Monoclinic Fe4As2O9 from first principles

The starting structure is that of Bi2Fe4O9 (Pbam), with Bi replaced by As.

VASP relaxed the atoms and the lattice in PBE+U, with PBE PAW potentials (O, Fe_pv, As), a 520 eV cutoff, Gaussian smearing of 0.05 eV, U = 5.3 eV on Fe d and 3×3×4 k-points along the computed cell's own vectors. r2SCAN was run once at that geometry, with no U, from the same starting spins. The spins are collinear and spin–orbit coupling is left out, so no moment has an orbital part. An atom's moment is the part within a sphere round it, so the atoms' moments needn't add up to the cell's. In a test, such moments on V to Ni lay typically 0.2 to 0.4 μB from measured ordered moments. In a test, a search of spin orders like the one below ended with antiparallel spins for three in four known antiferromagnets, and with parallel ones for seven in eight ferromagnets.

Computing times, on virtual CPUs of a shared server
Method | k-points | Work | Runs | Total CPU time
PBE+U (VASP) | 3×3×4 | 1 cell of 30 atoms, relaxed | 6 | 4.1 h
r2SCAN (VASP) | 3×3×4 | 1 cell of 30 atoms, fixed geometry | 1 | 78 min
A total includes any relaxation, mostly from another method's geometry, and further runs for band edges, spin states, other properties or references, whose cells and meshes can differ.

The relaxed crystal lies within 0.1 Å of the higher symmetry Pbam. In a test of crystals so near a higher symmetry, about one in twenty had stopped over 1 meV per atom short of its minimum. The PBE+U formation energy is against the pure elements, each relaxed by the same method but with no U on Fe. It includes the fitted corrections of Wang et al. (2021) that the Materials Project uses: −0.687 eV for each O and −2.256 eV for each Fe. In a test on known compounds, such values lay typically 0.05 eV per atom from measured enthalpies, and over 0.18 in one case of ten. It doesn't show whether the crystal is stable against other compounds.

Property | Method and value
Net spin moment of the 30-atom cell | PBE+U gives 0.00 μB, r2SCAN gives 0.00 μB
Formation energy | PBE+U gives −1.670 eV/atom
Volume | PBE+U gives 13.40 Å³ per atom

In PBE+U the state given has antiparallel spins that cancel, and a gap at the computed k-points. Its spins started with sizes of 5 μB on Fe. The crystal was first relaxed from a start with parallel spins, and two other patterns of signs were then tried at that geometry. The lower lay 116 meV per atom of Fe below the first state, so it was relaxed in its turn and is the one given. The first had parallel spins, with a net moment of 40.00 μB for this cell. An order that wasn't tried may lie lower. The relaxation kept the symmetry of the atoms and their starting spins. Any distortions of under 0.02 Å were then averaged out. The crystal started in the space group Pbam and ended in P21/c. That change may belong to this one state at 0 K, and need not be seen in a sample.

The crystal is monoclinic (P21/c). Its 30-atom cell in fractional coordinates:
a, b, c = 8.004, 8.353, 6.014 Å; α, β, γ = 90°, 89.89°, 90°
O 0.5 0.5 0.5
O 0 0 0.5
O 0.8533 0.2959 0.2272
O 0.1455 0.7039 0.2302
O 0.3545 0.2039 0.7698
O 0.6467 0.7959 0.7728
O 0.1467 0.7041 0.7728
O 0.8545 0.2961 0.7698
O 0.6455 0.7961 0.2302
O 0.3533 0.2041 0.2272
O 0.6243 0.1017 0.4969
O 0.3757 0.8983 0.5031
O 0.1243 0.3983 0.4969
O 0.8757 0.6017 0.5031
O 0.648 0.0875 0.9988
O 0.352 0.9125 0.0012
O 0.148 0.4125 0.9988
O 0.852 0.5875 0.0012
Fe 0.0016 0.4989 0.2532
Fe 0.4984 0.9989 0.7468
Fe 0.9984 0.5011 0.7468
Fe 0.5016 0.0011 0.2532
Fe 0.8523 0.1651 0.4997
Fe 0.1477 0.8349 0.5003
Fe 0.3523 0.3349 0.4997
Fe 0.6477 0.6651 0.5003
As 0.6997 0.3023 0.9993
As 0.3003 0.6977 0.0007
As 0.1997 0.1977 0.9993
As 0.8003 0.8023 0.0007

Spin moments in μB, in the same order of atoms:
PBE+U: 0.00 0.00 0.14 −0.01 −0.01 0.14 −0.14 0.01 0.01 −0.14 0.09 −0.09 −0.09 0.09 0.00 0.00 0.00 0.00 4.30 4.30 −4.30 −4.30 4.19 −4.19 −4.19 4.19 0.02 −0.02 −0.02 0.02
r2SCAN: 0.00 0.00 0.18 −0.02 −0.02 0.18 −0.18 0.02 0.02 −0.18 0.11 −0.11 −0.11 0.11 −0.01 0.01 0.01 −0.01 4.10 4.10 −4.10 −4.10 3.95 −3.95 −3.95 3.95 0.02 −0.02 −0.02 0.02